Relaxed structures: Al8O8TeSe3

Hydrostatic pressure was applied to Al8O8TeSe3. The atoms and the lattice relaxed at each pressure.

Al8O8TeSe3 (C2/m), unstable to distortion according to a learned potential, relaxed in PBEsol:
{"group": "C2/m", "cell": {"a": 10.123, "b": 10.125, "c": 6.505, "beta": 113.04}, "sites": [["Al", "4i", 0.091, 0.5, 0.3726], ["Al", "4i", 0.1014, 0, 0.3985], ["Al", "8j", 0.1562, 0.2519, 0.6242], ["O", "4h", 0, 0.1269, 0.5], ["O", "4h", 0, 0.3758, 0.5], ["O", "8j", 0.2461, 0.3744, 0.4896], ["Se", "2b", 0, 0.5, 0], ["Se", "4e", 0.25, 0.25, 0], ["Te", "2a", 0, 0, 0]]}

Al8O8TeSe3 (C2/m), at 2.5 GPa, relaxed in PBEsol:
{"group": "C2/m", "cell": {"a": 10.055, "b": 10.056, "c": 6.466, "beta": 113.07}, "sites": [["Al", "4i", 0.0909, 0.5, 0.3725], ["Al", "4i", 0.1014, 0, 0.3986], ["Al", "8j", 0.1563, 0.252, 0.6243], ["O", "4h", 0, 0.127, 0.5], ["O", "4h", 0, 0.3759, 0.5], ["O", "8j", 0.2459, 0.3743, 0.4892], ["Se", "2b", 0, 0.5, 0], ["Se", "4e", 0.25, 0.25, 0], ["Te", "2a", 0, 0, 0]]}

Al8O8TeSe3 (C2/m), at 5 GPa, relaxed in PBEsol:
{"group": "C2/m", "cell": {"a": 9.992, "b": 9.994, "c": 6.433, "beta": 113.13}, "sites": [["Al", "4i", 0.0907, 0.5, 0.3723], ["Al", "4i", 0.1013, 0, 0.3986], ["Al", "8j", 0.1565, 0.252, 0.6245], ["O", "4h", 0, 0.127, 0.5], ["O", "4h", 0, 0.3759, 0.5], ["O", "8j", 0.2458, 0.3743, 0.4889], ["Se", "2b", 0, 0.5, 0], ["Se", "4e", 0.25, 0.25, 0], ["Te", "2a", 0, 0, 0]]}

Al8O8TeSe3 (C2/m), at 7.5 GPa, relaxed in PBEsol:
{"group": "C2/m", "cell": {"a": 9.934, "b": 9.935, "c": 6.404, "beta": 113.21}, "sites": [["Al", "4i", 0.0905, 0.5, 0.3722], ["Al", "4i", 0.1013, 0, 0.3987], ["Al", "8j", 0.1567, 0.2521, 0.6246], ["O", "4h", 0, 0.1271, 0.5], ["O", "4h", 0, 0.3759, 0.5], ["O", "8j", 0.2457, 0.3742, 0.4885], ["Se", "2b", 0, 0.5, 0], ["Se", "4e", 0.25, 0.25, 0], ["Te", "2a", 0, 0, 0]]}
